Relaxed structures: VMo2TaS8

One point defect at a time was put into VMo2TaS8: S interstitial; Ta interstitial. The perfect cell has 36 atoms. Its lattice was held, and the atoms relaxed.

A neutral S interstitial in VMo2TaS8 (P-6m2), 36-atom cell, spin-polarized, relaxed in rVV10 (doubtful: the cells may differ in a second way, such as a distortion that only some of them made, so their differences needn't come from the stated change):
{"group": "P31m", "cell": {"a": 5.639, "c": 24.55}, "sites": [["Mo", "1a", 0, 0, 0.2759], ["Mo", "1a", 0, 0, 0.7368], ["Mo", "2b", "1/3", "2/3", 0.2769], ["Mo", "2b", "1/3", "2/3", 0.7369], ["S", "1a", 0, 0, 0.0393], ["S", "1a", 0, 0, 0.1188], ["S", "1a", 0, 0, 0.9157], ["S", "2b", "1/3", "2/3", 0.0456], ["S", "2b", "1/3", "2/3", 0.9124], ["S", "3c", 0, 0.3322, 0.3394], ["S", "3c", 0, 0.3328, 0.8002], ["S", "3c", 0, 0.3335, 0.674], ["S", "3c", 0, 0.3387, 0.2131], ["S", "3c", 0, 0.6666, 0.4473], ["S", "3c", 0, 0.6667, 0.5662], ["Ta", "3c", 0, 0.3446, 0.9782], ["V", "1a", 0, 0, 0.5067], ["V", "2b", "1/3", "2/3", 0.5067]]}

A neutral Ta interstitial in VMo2TaS8 (P-6m2), 36-atom cell, spin-polarized, relaxed in rVV10:
{"group": "P31m", "cell": {"a": 5.639, "c": 24.55}, "sites": [["Mo", "3c", 0, 0.3334, 0.7467], ["Mo", "3c", 0, 0.3373, 0.2565], ["S", "3c", 0, 0.3334, 0.5609], ["S", "3c", 0, 0.3336, 0.4404], ["S", "3c", 0, 0.3351, 0.9322], ["S", "3c", 0, 0.3588, 0.0654], ["S", "3c", 0, 0.6667, 0.683], ["S", "3c", 0, 0.6667, 0.8102], ["S", "3c", 0, 0.6702, 0.32], ["S", "3c", 0, 0.6821, 0.1906], ["Ta", "1a", 0, 0, 0.113], ["Ta", "3c", 0, 0.6736, 0.9983], ["V", "3c", 0, 0.6667, 0.5008]]}
